Relaxed structures: ZnCO3

In ZnCO3, every O atom was replaced by S or Se. Each began in the structure of ZnCO3, and the atoms and the lattice relaxed within its symmetry.

ZnCO3 (R-3c), relaxed in RPBE (SIESTA):
{"group": "R-3c", "cell": {"a": 4.772, "c": 15.478}, "sites": [["C", "6a", 0, 0, 0.25], ["O", "18e", 0, 0.2743, 0.25], ["Zn", "6b", 0, 0, 0]]}

ZnCS3 (R-3c), unstable to distortion according to a learned potential, relaxed in PBEsol (VASP):
{"group": "R-3c", "cell": {"a": 5.712, "c": 17.742}, "sites": [["C", "6a", 0, 0, 0.25], ["S", "18e", 0, 0.2979, 0.25], ["Zn", "6b", 0, 0, 0]]}

ZnCS3 (R-3c), unstable to distortion according to a learned potential, relaxed in RPBE (SIESTA):
{"group": "R-3c", "cell": {"a": 5.89, "c": 18.85}, "sites": [["C", "6a", 0, 0, 0.25], ["S", "18e", 0, 0.2945, 0.25], ["Zn", "6b", 0, 0, 0]]}

ZnCSe3 (R-3c), unstable to distortion according to a learned potential, relaxed in PBEsol (VASP):
{"group": "R-3c", "cell": {"a": 6.05, "c": 18.782}, "sites": [["C", "6a", 0, 0, 0.25], ["Se", "18e", 0, 0.3063, 0.75], ["Zn", "6b", 0, 0, 0]]}

ZnCSe3 (R-3c), unstable to distortion according to a learned potential, relaxed in RPBE (SIESTA):
{"group": "R-3c", "cell": {"a": 6.279, "c": 19.999}, "sites": [["C", "6a", 0, 0, 0.25], ["Se", "18e", 0, 0.3027, 0.75], ["Zn", "6b", 0, 0, 0]]}
